Zr3V2C3N2 (I4/mmm)

This crystal was modelled from Hf3Nb2C3N2 (I4/mmm; itself made from HfC by substitution) by replacing Nb by V, then replacing Hf by Zr.

We optimised the atoms and lattice with plane-wave r2SCAN, keeping the symmetry. For comparison we relaxed it with the hybrid HSE06 and PBEsol.

Computing times, on virtual CPUs of a shared AMD EPYC server
Method | k-points | One run
r2SCAN | 10×10×10 | 59 s on 1 CPU
PBEsol | 10×10×10 | 52 s on 1 CPU
r2SCAN+SOC | 10×10×10 | 2 min on 2 CPUs
HSE06 | 10×10×10 | 52 s on 16 CPUs
PBEsol+DMFT (w2dynamics) | 12×12×12 | not given
One run is the wall time to compute the 10-atom cell from scratch, at fixed geometry with those k-points, plus any analysis of its bands, orbitals and charges, which differs between methods. DMFT's k-points and times are for primitive cells, which can have fewer atoms, and one run covers its bands and all the iterations of its loop.

The formation energy's elemental references include diamond-cubic C. HSE06 tends to make a metal's bands too wide and its moments too large, so a GGA is often nearer to measurement. The density of states is a broadened average over interpolated bands, and can be 20% or more from the value at the Fermi level itself.

{"space_group": "I4/mmm (No. 139)", "abc_angstrom": [3.164, 3.164, 22.451], "angles": [90, 90, 90], "sites": [["C", "4e", 0, 0, 0.2935], ["C", "2b", 0, 0, 0.5], ["N", "4e", 0, 0, 0.1046], ["V", "4e", 0, 0, 0.207], ["Zr", "4e", 0, 0, 0.3926], ["Zr", "2a", 0, 0, 0]]}

Property | Method and value
Formation energy (eV/atom) | r2SCAN gives −1.125, HSE06 gives −1.051, PBEsol gives −1.055
Volume per atom (Å³) | r2SCAN gives 11.24, HSE06 gives 11.04, PBEsol gives 10.96
Bulk modulus (GPa) | PBEsol gives 261
Density of states at E_F (states/eV per atom) | r2SCAN gives 0.50, HSE06 gives 0.37, PBEsol gives 0.49
Shear modulus (GPa) | PBEsol gives 172
Debye temperature from elasticity (K) | PBEsol gives 755

It has no band gap in r2SCAN, and the states at the Fermi level are mainly V d and Zr d. It has none in HSE06 either. Dynamical mean-field theory (PBEsol+DMFT in w2dynamics; U = 5.8 eV and J = 0.64 eV on V d; a static U of 6 eV on N p) describes the paramagnet at 600 K. Such results depend on U and J, and some true Mott insulators stay metals. The paramagnet is a Fermi liquid. It has a mass enhancement of 1.3 and no large unscreened d moment.

At 0 K, PBEsol finds no imaginary vibration at the zone centre.